Relaxed structures: SrPb3S4

One point defect at a time was put into SrPb3S4: Sr vacancy; Pb vacancy (site 1 of 2). The perfect cell has 32 atoms. Its lattice was held, and the atoms relaxed.

A neutral Sr vacancy in SrPb3S4 (Cmmm), 32-atom cell, relaxed in r2SCAN:
{"group": "Immm", "cell": {"a": 8.485, "b": 11.988, "c": 16.961}, "sites": [["Pb", "2b", 0, 0.5, 0.5], ["Pb", "2d", 0, 0.5, 0], ["Pb", "4j", 0, 0.5, 0.2512], ["Pb", "16o", 0.2442, 0.2453, 0.1229], ["S", "4g", 0, 0.2526, 0], ["S", "4h", 0, 0.2505, 0.5], ["S", "8l", 0, 0.2495, 0.2494], ["S", "8m", 0.2383, 0.5, 0.369], ["S", "8m", 0.2452, 0, 0.3765], ["Sr", "2c", 0, 0, 0.5], ["Sr", "4i", 0, 0, 0.2477]]}

A neutral Sr vacancy in SrPb3S4 (Cmmm), 32-atom cell, relaxed in PBEsol:
{"group": "Immm", "cell": {"a": 8.387, "b": 11.849, "c": 16.755}, "sites": [["Pb", "2b", 0, 0.5, 0.5], ["Pb", "2d", 0, 0.5, 0], ["Pb", "4j", 0, 0.5, 0.2509], ["Pb", "16o", 0.2447, 0.2457, 0.123], ["S", "4g", 0, 0.2522, 0], ["S", "4h", 0, 0.2501, 0.5], ["S", "8l", 0, 0.2496, 0.25], ["S", "8m", 0.2393, 0.5, 0.3697], ["S", "8m", 0.2453, 0, 0.3762], ["Sr", "2c", 0, 0, 0.5], ["Sr", "4i", 0, 0, 0.2473]]}

A neutral Sr vacancy in SrPb3S4 (Cmmm), 32-atom cell, relaxed in r2SCAN+rVV10:
{"group": "Immm", "cell": {"a": 8.444, "b": 11.929, "c": 16.866}, "sites": [["Pb", "2b", 0, 0.5, 0.5], ["Pb", "2d", 0, 0.5, 0], ["Pb", "4j", 0, 0.5, 0.2513], ["Pb", "16o", 0.2443, 0.2453, 0.1229], ["S", "4g", 0, 0.2516, 0], ["S", "4h", 0, 0.2502, 0.5], ["S", "8l", 0, 0.2496, 0.2498], ["S", "8m", 0.2398, 0.5, 0.3699], ["S", "8m", 0.2456, 0, 0.3762], ["Sr", "2c", 0, 0, 0.5], ["Sr", "4i", 0, 0, 0.2475]]}

A neutral Pb vacancy (site 1 of 2) in SrPb3S4 (Cmmm), 32-atom cell, relaxed in r2SCAN:
{"group": "Immm", "cell": {"a": 8.485, "b": 11.988, "c": 16.961}, "sites": [["Pb", "2d", 0, 0.5, 0], ["Pb", "4j", 0, 0.5, 0.2525], ["Pb", "16o", 0.2427, 0.2585, 0.3774], ["S", "4g", 0, 0.2485, 0], ["S", "4h", 0, 0.2482, 0.5], ["S", "8l", 0, 0.2509, 0.252], ["S", "8m", 0.2426, 0, 0.1302], ["S", "8m", 0.2488, 0.5, 0.1234], ["Sr", "2a", 0, 0, 0], ["Sr", "2c", 0, 0, 0.5], ["Sr", "4i", 0, 0, 0.2539]]}

A neutral Pb vacancy (site 1 of 2) in SrPb3S4 (Cmmm), 32-atom cell, relaxed in PBEsol:
{"group": "Immm", "cell": {"a": 8.387, "b": 11.849, "c": 16.755}, "sites": [["Pb", "2d", 0, 0.5, 0], ["Pb", "4j", 0, 0.5, 0.2531], ["Pb", "16o", 0.2436, 0.2573, 0.3771], ["S", "4g", 0, 0.2491, 0], ["S", "4h", 0, 0.2484, 0.5], ["S", "8l", 0, 0.2509, 0.2509], ["S", "8m", 0.2426, 0, 0.13], ["S", "8m", 0.2485, 0.5, 0.1236], ["Sr", "2a", 0, 0, 0], ["Sr", "2c", 0, 0, 0.5], ["Sr", "4i", 0, 0, 0.2535]]}

A neutral Pb vacancy (site 1 of 2) in SrPb3S4 (Cmmm), 32-atom cell, relaxed in r2SCAN+rVV10:
{"group": "Immm", "cell": {"a": 8.444, "b": 11.929, "c": 16.866}, "sites": [["Pb", "2d", 0, 0.5, 0], ["Pb", "4j", 0, 0.5, 0.2528], ["Pb", "16o", 0.243, 0.258, 0.3773], ["S", "4g", 0, 0.2489, 0], ["S", "4h", 0, 0.249, 0.5], ["S", "8l", 0, 0.2507, 0.2513], ["S", "8m", 0.2438, 0, 0.1294], ["S", "8m", 0.249, 0.5, 0.1236], ["Sr", "2a", 0, 0, 0], ["Sr", "2c", 0, 0, 0.5], ["Sr", "4i", 0, 0, 0.2533]]}
